Mn2Pt3Ni3 (Pmmm)

This crystal was derived from Fe2Pt3Ni3 (Pmmm; itself made from Ni3Fe by substitution) by replacing Fe by Mn.

Structure relaxed by PBEsol in the program Quantum ESPRESSO. Relaxed separately: the machine-learned potential MACE-MPA-0.

Computing times, on virtual CPUs of a shared server
Method | k-points | One run
PBEsol (Quantum ESPRESSO) | 10×9×5 | 3.8 min on 16 CPUs
MACE-MPA-0 | n/a | under 1 s on 1 CPU
One run is the wall time to compute the 8-atom cell from scratch, at fixed geometry with those k-points, plus any analysis of its bands, orbitals and charges, which differs between methods.

The density of states is a broadened average over interpolated bands, and can be 20% or more from the value at the Fermi level itself. The formation energy's elemental references include antiferromagnetic fcc Mn. The spins were started parallel, and another order may lie lower.

data_Mn2Pt3Ni3
_symmetry_space_group_name_H-M 'Pmmm'
_symmetry_Int_Tables_number 47
_cell_length_a 3.656
_cell_length_b 3.733
_cell_length_c 7.441
_cell_angle_alpha 90
_cell_angle_beta 90
_cell_angle_gamma 90
loop_
_atom_site_label
_atom_site_fract_x
_atom_site_fract_y
_atom_site_fract_z
Mn1 0 0 0.2406
Ni1 0.5 0 0
Ni2 0 0.5 0
Ni3 0 0.5 0.5
Pt1 0.5 0.5 0.2404
Pt2 0.5 0 0.5

Property | PBEsol | MACE-MPA-0
Formation energy (eV/atom) | −0.240 | −0.294
Spin moment per atom (μB) | 1.14 | n/a
Volume per atom (Å³) | 12.69 | 13.46
Bulk modulus (GPa) | n/a | 206
Density of states at E_F (states/eV per atom) | 0.95 | n/a

It has no band gap in PBEsol, and the states at the Fermi level are mainly Ni d, Pt d and Mn d.

At 0 K, MACE-MPA-0 finds no imaginary vibration in a supercell of 32 atoms.